Crystal record: MgPb2SeTe2 (Immm)

This crystal was modelled from MgCd2SeTe2 (Immm; itself made from CdTe by substitution) by replacing Cd by Pb.

Method
We optimised the atoms and lattice with plane-wave PBEsol in our DFT code, keeping the symmetry. We then ran the hybrid HSE06 (our DFT code) on the result. For comparison we relaxed it with the machine-learned potential SevenNet-0.

Computing times, on virtual CPUs of a shared AMD EPYC server
Method | k-points | One run
PBEsol (our DFT code) | 9×9×9 | 83 s on 1 CPU
r2SCAN (our DFT code) | 9×9×9 | 77 s on 1 CPU
MVS (VASP) | 9×9×9 | not given
HSEsol (our DFT code) | 5×5×5 | 68 s on 2 CPUs
HSE06 (our DFT code) | 9×9×9 | 51 s on 16 CPUs
SevenNet-0 | n/a | under 1 s on 1 CPU
One run is the wall time to compute the 6-atom cell from scratch, at fixed geometry with those k-points, plus any analysis of its bands, orbitals and charges, which differs between methods.

A machine-learned potential finds that this structure, once disturbed, distorts and gains at least 18 meV per atom. Spin-orbit coupling is left out of the properties listed below, though the crystal holds Pb and Te.

Properties
Property | PBEsol | HSE06 | SevenNet-0
Band gap (eV) | 0.67 | 1.09 | n/a
Formation energy (eV/atom) | −0.564 | n/a | −0.611
Volume per atom (Å³) | 29.53 | n/a | 30.84
Bulk modulus (GPa) | n/a | n/a | 41
Harmonic-mean electron mass (m_e) | 0.236 | 0.235 | n/a
Harmonic-mean hole mass (m_e) | 0.20 | 0.20 | n/a

In PBEsol the gap is indirect; the valence edge is mainly Te p and Pb s; the conduction edge is mainly Mg s and Pb p.

Stability
At 0 K, r2SCAN in our DFT code finds it unstable, with imaginary vibration at the zone centre (down to 132i cm⁻¹).

Structure
The crystal is orthorhombic (Immm). Its primitive cell in JSON:
{"lattice_angstrom": [[-4.3082, 0.0, 0.0], [0.0, 6.3115, 0.0], [2.1541, -3.1557, -6.5159]], "species": ["Mg", "Se", "Pb", "Pb", "Te", "Te"], "fractional": [[0.0, 0.0, 0.0], [0.0, 0.5, 0.0], [0.6581, 0.6581, 0.3162], [0.3419, 0.3419, 0.6838], [0.6522, 0.1522, 0.3044], [0.3478, 0.8478, 0.6956]]}

Mg has 2 Se at 3.16 and 4 Te at 2.93 Å.